Relaxed structures: C6H8N2

Hydrostatic pressure was applied to C6H8N2. The atoms and the lattice relaxed at each pressure.

C6H8N2 (P21/c), relaxed in rVV10:
{"group": "P2_1/c", "cell": {"a": 5.496, "b": 4.908, "c": 10.6, "beta": 105.85}, "sites": [["C", "4e", 0.1276, 0.1113, 0.8698], ["C", "4e", 0.3223, 0.1856, 0.4392], ["C", "4e", 0.4732, 0.0445, 0.3731], ["H", "4e", 0.0618, 0.6738, 0.6256], ["H", "4e", 0.1266, 0.0918, 0.7666], ["H", "4e", 0.1632, 0.5896, 0.417], ["H", "4e", 0.4476, 0.0813, 0.2685], ["N", "4e", 0.3511, 0.1387, 0.5679]]}

C6H8N2 (P21/c), at 1.5 GPa, relaxed in r2SCAN+D3(BJ):
{"group": "P2_1/c", "cell": {"a": 5.232, "b": 4.734, "c": 10.439, "beta": 105.99}, "sites": [["C", "4e", 0.1209, 0.093, 0.8673], ["C", "4e", 0.3184, 0.194, 0.438], ["C", "4e", 0.4824, 0.0531, 0.3739], ["H", "4e", 0.0783, 0.6519, 0.6293], ["H", "4e", 0.1227, 0.0745, 0.7638], ["H", "4e", 0.1606, 0.6129, 0.4152], ["H", "4e", 0.463, 0.0959, 0.2694], ["N", "4e", 0.3382, 0.1378, 0.566]]}

C6H8N2 (P21/c), at 1.5 GPa, relaxed in rVV10:
{"group": "P2_1/c", "cell": {"a": 5.236, "b": 4.794, "c": 10.429, "beta": 105.8}, "sites": [["C", "4e", 0.1198, 0.0945, 0.8673], ["C", "4e", 0.3179, 0.1935, 0.4381], ["C", "4e", 0.4809, 0.0521, 0.3727], ["H", "4e", 0.0807, 0.6527, 0.629], ["H", "4e", 0.1214, 0.0761, 0.7628], ["H", "4e", 0.1598, 0.6106, 0.4153], ["H", "4e", 0.4602, 0.094, 0.2674], ["N", "4e", 0.3388, 0.1388, 0.5674]]}

C6H8N2 (P21/c), at 3 GPa, relaxed in r2SCAN+D3(BJ):
{"group": "P2_1/c", "cell": {"a": 5.101, "b": 4.669, "c": 10.275, "beta": 106.16}, "sites": [["C", "4e", 0.1169, 0.0822, 0.8658], ["C", "4e", 0.316, 0.199, 0.4374], ["C", "4e", 0.4868, 0.0595, 0.3731], ["H", "4e", 0.0882, 0.6384, 0.6312], ["H", "4e", 0.1194, 0.0639, 0.7608], ["H", "4e", 0.1599, 0.6258, 0.4148], ["H", "4e", 0.4701, 0.1069, 0.2678], ["N", "4e", 0.3311, 0.1361, 0.5661]]}

C6H8N2 (P21/c), at 3 GPa, relaxed in rVV10:
{"group": "P2_1/c", "cell": {"a": 5.102, "b": 4.728, "c": 10.29, "beta": 105.84}, "sites": [["C", "4e", 0.1155, 0.0847, 0.8656], ["C", "4e", 0.3153, 0.1979, 0.4373], ["C", "4e", 0.4861, 0.0578, 0.3722], ["H", "4e", 0.0907, 0.6397, 0.6305], ["H", "4e", 0.1175, 0.0676, 0.7598], ["H", "4e", 0.1592, 0.6228, 0.4141], ["H", "4e", 0.4687, 0.1037, 0.2662], ["N", "4e", 0.3308, 0.1371, 0.5671]]}

C6H8N2 (P21/c), at 4.5 GPa, relaxed in r2SCAN+D3(BJ):
{"group": "P2_1/c", "cell": {"a": 5.016, "b": 4.61, "c": 10.164, "beta": 106.28}, "sites": [["C", "4e", 0.114, 0.0741, 0.8648], ["C", "4e", 0.3142, 0.2028, 0.4369], ["C", "4e", 0.4902, 0.0644, 0.3727], ["H", "4e", 0.0951, 0.6288, 0.6325], ["H", "4e", 0.1171, 0.0556, 0.7588], ["H", "4e", 0.1588, 0.6359, 0.4148], ["H", "4e", 0.4755, 0.115, 0.2668], ["N", "4e", 0.3258, 0.1348, 0.5661]]}

C6H8N2 (P21/c), at 4.5 GPa, relaxed in rVV10:
{"group": "P2_1/c", "cell": {"a": 5.023, "b": 4.666, "c": 10.185, "beta": 106.11}, "sites": [["C", "4e", 0.1134, 0.0756, 0.8646], ["C", "4e", 0.3139, 0.2023, 0.4368], ["C", "4e", 0.4904, 0.0642, 0.3722], ["H", "4e", 0.0968, 0.6286, 0.632], ["H", "4e", 0.1155, 0.0583, 0.7579], ["H", "4e", 0.1595, 0.634, 0.4141], ["H", "4e", 0.4756, 0.1145, 0.2659], ["N", "4e", 0.325, 0.1349, 0.5667]]}

C6H8N2 (P21/c), at 6 GPa, relaxed in r2SCAN+D3(BJ):
{"group": "P2_1/c", "cell": {"a": 4.95, "b": 4.572, "c": 10.047, "beta": 106.28}, "sites": [["C", "4e", 0.112, 0.0685, 0.8639], ["C", "4e", 0.3129, 0.2055, 0.4365], ["C", "4e", 0.493, 0.0681, 0.3721], ["H", "4e", 0.1001, 0.6218, 0.6334], ["H", "4e", 0.1152, 0.0507, 0.7568], ["H", "4e", 0.1586, 0.643, 0.4143], ["H", "4e", 0.4802, 0.1214, 0.2655], ["N", "4e", 0.3216, 0.1335, 0.5663]]}

C6H8N2 (P21/c), at 6 GPa, relaxed in rVV10:
{"group": "P2_1/c", "cell": {"a": 4.949, "b": 4.634, "c": 10.083, "beta": 106.24}, "sites": [["C", "4e", 0.1112, 0.0697, 0.8638], ["C", "4e", 0.3124, 0.2049, 0.4364], ["C", "4e", 0.4934, 0.0684, 0.3718], ["H", "4e", 0.1024, 0.6203, 0.6327], ["H", "4e", 0.1132, 0.053, 0.7561], ["H", "4e", 0.1602, 0.6408, 0.4139], ["H", "4e", 0.4804, 0.1214, 0.2649], ["N", "4e", 0.3204, 0.1331, 0.5667]]}
